Computed properties of TaNb2Si5Ge (P1)

This crystal was derived from TaNb2Ge6 (C222) by replacing 83.3% of the Ge by Si in an ordered pattern.

r2SCAN: meta-GGA DFT, gave the structure
PBEsol: plane-wave DFT, relaxed for itself
PET-OMAD-S: machine-learned potential, relaxed for itself

Computing times, on virtual CPUs of a shared AMD EPYC server
Method | k-points | One run
r2SCAN | 7×7×5 | 2.1 min on 1 CPU
PBEsol | 7×7×5 | 74 s on 1 CPU
PET-OMAD-S | n/a | under 1 s on 1 CPU
One run is the wall time to compute the 9-atom cell from scratch, at fixed geometry with those k-points, plus any analysis of its bands, orbitals and charges, which differs between methods.

The density of states is a broadened average over interpolated bands, and can be 20% or more from the value at the Fermi level itself.

The crystal is triclinic, P1 (No. 1), with a = 4.817 Å, b = 4.823 Å, c = 6.605 Å, α = 90.0°, β = 89.9°, γ = 60.0°. Its sites are Si (0.341, 0.343, 0.001), (0.664, 0.653, 0.996), (0.182, 0.653, 0.670), (0.817, 0.343, 0.666), (0.659, 0.182, 0.333); Ge (0.339, 0.824, 0.334); Nb (0.000, 0.501, 0.332), (0.502, 0.001, 0.671); Ta (0.997, 0.001, 0.997).

Property | Method and value
Formation energy (eV/atom) | r2SCAN gives −0.464, PBEsol gives −0.590, PET-OMAD-S gives −0.588
Volume per atom (Å³) | r2SCAN gives 14.77, PBEsol gives 14.60, PET-OMAD-S gives 14.61
Bulk modulus (GPa) | r2SCAN gives 183, PBEsol gives 186, PET-OMAD-S gives 165
Density of states within 0.4 eV of E_F (states/eV per atom) | r2SCAN gives 0.29, PBEsol gives 0.31
Shear modulus (GPa) | r2SCAN gives 147, PBEsol gives 144, PET-OMAD-S gives 119

It has no band gap in r2SCAN, and the states at the Fermi level are mainly Nb d and Ta d.

At 0 K, PBEsol finds no imaginary vibration at the zone centre. Its r2SCAN energy of mixing from TaNb2Ge6 and TaNb2Si6 in the C222 structure is +10 meV/atom.